Relaxed structures: ZrMnPt2

Films of ZrMnPt2 with (100) faces were cut to different thicknesses. Each has the bulk's composition, and bare surfaces. Indices refer to the conventional cell of the ordered crystal (I4/mmm). On the tetragonal axes of the simpler crystal in which Mn and Zr aren't told apart, (100) is of the type {110}. The in-plane lattice was held at the bulk's, and all atoms relaxed.

The (100) surface of ZrMnPt2 (I4/mmm), 6.0 Å film, spin-polarized, relaxed in r2SCAN:
12
Lattice="7.804 0 0 0 4.1071 0 0 0 16.9985" pbc="T T F"
Mn 0 2.054 6.179
Zr 3.902 2.054 6.298
Pt 2.024 0 6.577
Pt 5.78 0 6.577
Zr 0 0 8.499
Mn 3.902 0 8.499
Pt 2.049 2.054 8.499
Pt 5.755 2.054 8.499
Pt 2.024 0 10.422
Pt 5.78 0 10.422
Zr 3.902 2.054 10.701
Mn 0 2.054 10.82

The (100) surface of ZrMnPt2 (I4/mmm), 6.0 Å film, spin-polarized, relaxed in PBEsol:
12
Lattice="7.8659 0 0 0 3.9985 0 0 0 16.9985" pbc="T T F"
Mn 0 1.999 6.227
Zr 3.933 1.999 6.535
Pt 1.941 0 6.6
Pt 5.925 0 6.6
Zr 0 0 8.499
Mn 3.933 0 8.499
Pt 1.982 1.999 8.499
Pt 5.883 1.999 8.499
Pt 1.941 0 10.398
Pt 5.925 0 10.398
Zr 3.933 1.999 10.463
Mn 0 1.999 10.772

The (100) surface of ZrMnPt2 (I4/mmm), 8.0 Å film, spin-polarized, relaxed in r2SCAN:
16
Lattice="7.804 0 0 0 4.1071 0 0 0 18.9978" pbc="T T F"
Mn 0 2.054 6.075
Zr 3.902 2.054 6.276
Pt 2.03 0 6.538
Pt 5.774 0 6.538
Zr 0 0 8.371
Mn 3.902 0 8.46
Pt 1.99 2.054 8.493
Pt 5.814 2.054 8.493
Pt 1.912 0 10.505
Pt 5.892 0 10.505
Mn 0 2.054 10.538
Zr 3.902 2.054 10.627
Pt 1.872 2.054 12.46
Pt 5.932 2.054 12.46
Zr 0 0 12.722
Mn 3.902 0 12.922

The (100) surface of ZrMnPt2 (I4/mmm), 8.0 Å film, spin-polarized, relaxed in PBEsol:
16
Lattice="7.8659 0 0 0 3.9985 0 0 0 18.9978" pbc="T T F"
Mn 0 1.999 6.248
Zr 3.933 1.999 6.498
Pt 1.92 0 6.611
Pt 5.945 0 6.611
Mn 3.933 0 8.414
Zr 0 0 8.535
Pt 1.985 1.999 8.519
Pt 5.881 1.999 8.519
Pt 1.948 0 10.478
Pt 5.918 0 10.478
Zr 3.933 1.999 10.463
Mn 0 1.999 10.584
Pt 2.012 1.999 12.386
Pt 5.853 1.999 12.386
Zr 0 0 12.5
Mn 3.933 0 12.75

The (100) surface of ZrMnPt2 (I4/mmm), 10.0 Å film, spin-polarized, relaxed in r2SCAN:
20
Lattice="7.804 0 0 0 4.1071 0 0 0 20.997" pbc="T T F"
Mn 0 2.054 6.038
Zr 3.902 2.054 6.235
Pt 2 0 6.498
Pt 5.804 0 6.498
Zr 0 0 8.355
Mn 3.902 0 8.375
Pt 1.986 2.054 8.461
Pt 5.818 2.054 8.461
Pt 1.948 0 10.499
Pt 5.856 0 10.499
Mn 0 2.054 10.499
Zr 3.902 2.054 10.499
Pt 1.986 2.054 12.536
Pt 5.818 2.054 12.536
Zr 0 0 12.642
Mn 3.902 0 12.622
Pt 2 0 14.499
Pt 5.804 0 14.499
Zr 3.902 2.054 14.762
Mn 0 2.054 14.959

The (100) surface of ZrMnPt2 (I4/mmm), 10.0 Å film, spin-polarized, relaxed in PBEsol:
20
Lattice="7.8659 0 0 0 3.9985 0 0 0 20.997" pbc="T T F"
Mn 0 1.999 6.23
Zr 3.933 1.999 6.48
Pt 1.929 0 6.606
Pt 5.937 0 6.606
Mn 3.933 0 8.406
Zr 0 0 8.501
Pt 1.997 1.999 8.528
Pt 5.868 1.999 8.528
Pt 1.968 0 10.499
Pt 5.898 0 10.499
Mn 0 1.999 10.499
Zr 3.933 1.999 10.499
Zr 0 0 12.496
Pt 1.997 1.999 12.469
Pt 5.868 1.999 12.469
Mn 3.933 0 12.591
Pt 1.929 0 14.391
Pt 5.937 0 14.391
Zr 3.933 1.999 14.517
Mn 0 1.999 14.767

The (100) surface of ZrMnPt2 (I4/mmm), 12.0 Å film, spin-polarized, relaxed in r2SCAN:
24
Lattice="7.804 0 0 0 4.1071 0 0 0 22.9963" pbc="T T F"
Mn 0 2.054 6.013
Zr 3.902 2.054 6.222
Pt 1.995 0 6.473
Pt 5.809 0 6.473
Zr 0 0 8.326
Mn 3.902 0 8.354
Pt 1.996 2.054 8.434
Pt 5.808 2.054 8.434
Mn 0 2.054 10.428
Pt 1.949 0 10.474
Pt 5.855 0 10.474
Zr 3.902 2.054 10.479
Zr 0 0 12.517
Pt 1.953 2.054 12.523
Pt 5.851 2.054 12.523
Mn 3.902 0 12.568
Pt 1.906 0 14.562
Pt 5.898 0 14.562
Mn 0 2.054 14.642
Zr 3.902 2.054 14.67
Pt 1.907 2.054 16.523
Pt 5.897 2.054 16.523
Zr 0 0 16.775
Mn 3.902 0 16.983

The (100) surface of ZrMnPt2 (I4/mmm), 12.0 Å film, spin-polarized, relaxed in PBEsol:
24
Lattice="7.8659 0 0 0 3.9985 0 0 0 22.9963" pbc="T T F"
Mn 0 1.999 6.229
Zr 3.933 1.999 6.465
Pt 1.942 0 6.604
Pt 5.924 0 6.604
Mn 3.933 0 8.413
Zr 0 0 8.491
Pt 1.993 1.999 8.524
Pt 5.873 1.999 8.524
Pt 1.964 0 10.507
Pt 5.902 0 10.507
Mn 0 1.999 10.489
Zr 3.933 1.999 10.485
Zr 0 0 12.512
Mn 3.933 0 12.507
Pt 1.969 1.999 12.489
Pt 5.897 1.999 12.489
Pt 1.94 0 14.472
Pt 5.926 0 14.472
Zr 3.933 1.999 14.506
Mn 0 1.999 14.583
Pt 1.991 1.999 16.392
Pt 5.874 1.999 16.392
Zr 0 0 16.531
Mn 3.933 0 16.767
